Relaxed structures: Nb2FeB2

One point defect at a time was put into Nb2FeB2: B vacancy; Fe-on-Nb antisite. The perfect cell has 30 atoms. Its lattice was held, and the atoms relaxed.

Nb2FeB2 (P4/mbm), spin-polarized, relaxed in r2SCAN:
{"group": "P4/mbm", "cell": {"a": 5.932, "c": 3.248}, "sites": [["B", "4h", 0.107, 0.393, 0.5], ["Fe", "2b", 0, 0, 0.5], ["Nb", "4g", 0.1822, 0.6822, 0]]}

Nb2FeB2 (P4/mbm), spin-polarized, relaxed in r2SCAN+rVV10:
{"group": "P4/mbm", "cell": {"a": 5.919, "c": 3.244}, "sites": [["B", "4h", 0.1072, 0.3928, 0.5], ["Fe", "2b", 0, 0, 0.5], ["Nb", "4g", 0.1822, 0.6822, 0]]}

A neutral B vacancy in Nb2FeB2 (P4/mbm), 30-atom cell, spin-polarized, relaxed in r2SCAN (doubtful: the result may have an error that comes from the set-up or the analysis):
{"group": "Amm2", "cell": {"a": 9.745, "b": 8.389, "c": 8.389}, "sites": [["B", "2a", 0, 0, 0.1151], ["B", "4c", 0.3297, 0, 0.8926], ["B", "4c", 0.3337, 0, 0.1071], ["B", "4d", 0, 0.1085, 0.5011], ["B", "8f", 0.3328, 0.1072, 0.5016], ["Fe", "4d", 0, 0.245, 0.2458], ["Fe", "8f", 0.3311, 0.2494, 0.2487], ["Nb", "2b", 0.5, 0, 0.3182], ["Nb", "2b", 0.5, 0, 0.6826], ["Nb", "4c", 0.1662, 0, 0.6808], ["Nb", "4c", 0.1664, 0, 0.3194], ["Nb", "4e", 0.5, 0.1821, 0.9995], ["Nb", "8f", 0.1657, 0.1802, 0]]}

A neutral B vacancy in Nb2FeB2 (P4/mbm), 30-atom cell, spin-polarized, relaxed in PBEsol (doubtful: the result may have an error that comes from the set-up or the analysis):
{"group": "Amm2", "cell": {"a": 9.774, "b": 8.251, "c": 8.251}, "sites": [["B", "2a", 0, 0, 0.1182], ["B", "4c", 0.3307, 0, 0.8892], ["B", "4c", 0.3334, 0, 0.1101], ["B", "4d", 0, 0.1132, 0.5007], ["B", "8f", 0.3321, 0.1104, 0.5026], ["Fe", "4d", 0, 0.2415, 0.2435], ["Fe", "8f", 0.3311, 0.2493, 0.2492], ["Nb", "2b", 0.5, 0, 0.3193], ["Nb", "2b", 0.5, 0, 0.6814], ["Nb", "4c", 0.1632, 0, 0.6817], ["Nb", "4c", 0.1667, 0, 0.3205], ["Nb", "4e", 0.5, 0.181, 0.9995], ["Nb", "8f", 0.1644, 0.1779, 0.9984]]}

A neutral B vacancy in Nb2FeB2 (P4/mbm), 30-atom cell, spin-polarized, relaxed in r2SCAN+rVV10 (doubtful: the result may have an error that comes from the set-up or the analysis):
{"group": "Amm2", "cell": {"a": 9.732, "b": 8.37, "c": 8.37}, "sites": [["B", "2a", 0, 0, 0.1151], ["B", "4c", 0.3298, 0, 0.8923], ["B", "4c", 0.3337, 0, 0.1074], ["B", "4d", 0, 0.1088, 0.5009], ["B", "8f", 0.3328, 0.1074, 0.5017], ["Fe", "4d", 0, 0.245, 0.2458], ["Fe", "8f", 0.3311, 0.2494, 0.2487], ["Nb", "2b", 0.5, 0, 0.3182], ["Nb", "2b", 0.5, 0, 0.6826], ["Nb", "4c", 0.1658, 0, 0.6811], ["Nb", "4c", 0.1665, 0, 0.3194], ["Nb", "4e", 0.5, 0.1821, 0.9995], ["Nb", "8f", 0.1656, 0.1801, 0.9999]]}

A neutral Fe-on-Nb antisite in Nb2FeB2 (P4/mbm), 30-atom cell, spin-polarized, relaxed in r2SCAN:
{"group": "Amm2", "cell": {"a": 9.745, "b": 8.389, "c": 8.389}, "sites": [["B", "2b", 0.5, 0, 0.1076], ["B", "2b", 0.5, 0, 0.8931], ["B", "4c", 0.1637, 0, 0.8903], ["B", "4c", 0.1655, 0, 0.1071], ["B", "4e", 0.5, 0.107, 0.4994], ["B", "8f", 0.1636, 0.1069, 0.5032], ["Fe", "2a", 0, 0, 0.6815], ["Fe", "4e", 0.5, 0.2489, 0.2501], ["Fe", "8f", 0.1622, 0.2453, 0.7485], ["Nb", "2a", 0, 0, 0.3224], ["Nb", "4c", 0.3309, 0, 0.3177], ["Nb", "4c", 0.3336, 0, 0.6824], ["Nb", "4d", 0, 0.182, 0.9987], ["Nb", "8f", 0.3322, 0.1819, 0.9994]]}

A neutral Fe-on-Nb antisite in Nb2FeB2 (P4/mbm), 30-atom cell, spin-polarized, relaxed in PBEsol:
{"group": "Amm2", "cell": {"a": 9.774, "b": 8.251, "c": 8.251}, "sites": [["B", "2b", 0.5, 0, 0.1111], ["B", "2b", 0.5, 0, 0.8908], ["B", "4c", 0.1623, 0, 0.8844], ["B", "4c", 0.1644, 0, 0.1091], ["B", "4e", 0.5, 0.1101, 0.4991], ["B", "8f", 0.1627, 0.1092, 0.5057], ["Fe", "2a", 0, 0, 0.6782], ["Fe", "4e", 0.5, 0.2483, 0.2506], ["Fe", "8f", 0.1619, 0.2461, 0.7479], ["Nb", "2a", 0, 0, 0.3232], ["Nb", "4c", 0.3294, 0, 0.32], ["Nb", "4c", 0.334, 0, 0.681], ["Nb", "4d", 0, 0.1815, 0.9979], ["Nb", "8f", 0.3318, 0.1805, 0.9995]]}

A neutral Fe-on-Nb antisite in Nb2FeB2 (P4/mbm), 30-atom cell, spin-polarized, relaxed in r2SCAN+rVV10:
{"group": "Amm2", "cell": {"a": 9.732, "b": 8.37, "c": 8.37}, "sites": [["B", "2b", 0.5, 0, 0.108], ["B", "2b", 0.5, 0, 0.8927], ["B", "4c", 0.1635, 0, 0.8898], ["B", "4c", 0.1654, 0, 0.1073], ["B", "4e", 0.5, 0.1073, 0.4995], ["B", "8f", 0.1635, 0.1071, 0.5033], ["Fe", "2a", 0, 0, 0.6813], ["Fe", "4e", 0.5, 0.2489, 0.2501], ["Fe", "8f", 0.162, 0.2453, 0.7485], ["Nb", "2a", 0, 0, 0.3223], ["Nb", "4c", 0.3308, 0, 0.3177], ["Nb", "4c", 0.3334, 0, 0.6824], ["Nb", "4d", 0, 0.182, 0.9986], ["Nb", "8f", 0.3322, 0.1819, 0.9994]]}
